Tetragonal HfVNi2 from first principles

HfVNi2 was built from ScTaNi2 (P4/mmm; itself made from CuZr by substitution) by replacing Sc by Hf, then replacing Ta by V.

Structure relaxed by PBEsol in the program GPAW. Also run on that structure: r2SCAN (VASP). Relaxed separately: the machine-learned potential SevenNet-l3i5.

Computing times, on virtual CPUs of a shared server
Method | k-points | One run
PBEsol (GPAW) | 11×11×6 | 1.7 min on 2 CPUs
r2SCAN (VASP) | 11×11×6 | not given
SevenNet-l3i5 | n/a | under 1 s on 1 CPU
One run is the wall time to compute the 4-atom cell from scratch, at fixed geometry with those k-points, plus any analysis of its bands, orbitals and charges, which differs between methods.

A machine-learned potential finds that this structure, once disturbed, distorts and gains at least 54 meV per atom. The density of states is a broadened average over interpolated bands, and can be 20% or more from the value at the Fermi level itself. The properties listed below are for a state with no moment on Ni. The Fermi velocity is from interpolated bands, which at times puts it 10 to 20% too low.

The crystal is tetragonal (P4/mmm). Its primitive cell in POSCAR format:
HfVNi2
1.0
2.9664 0 0
0 2.9664 0
0 0 6.2036
Hf Ni V
1 2 1
Direct
0.5 0.5 0.5
0 0 0.7941
0 0 0.2059
0.5 0.5 0

At 0 K, PBEsol in the program VASP finds no imaginary vibration at the zone centre, though SevenNet-l3i5 finds it unstable, with imaginary vibration in a supercell of 16 atoms (down to 98i cm⁻¹).

Property | Method and value
Formation energy (eV/atom) | PBEsol gives −0.195, SevenNet-l3i5 gives −0.273
Volume per atom (Å³) | PBEsol gives 13.65, SevenNet-l3i5 gives 14.17
Bulk modulus (GPa) | SevenNet-l3i5 gives 183
Density of states at E_F (states/eV per atom) | PBEsol gives 1.40, r2SCAN gives 1.23
Highest phonon at Γ (cm⁻¹) | SevenNet-l3i5 gives 313
Mean Fermi velocity (10⁵ m/s) | PBEsol gives 2.5, r2SCAN gives 2.7

It has no band gap in PBEsol, and the states at the Fermi level are mainly V d and Ni d.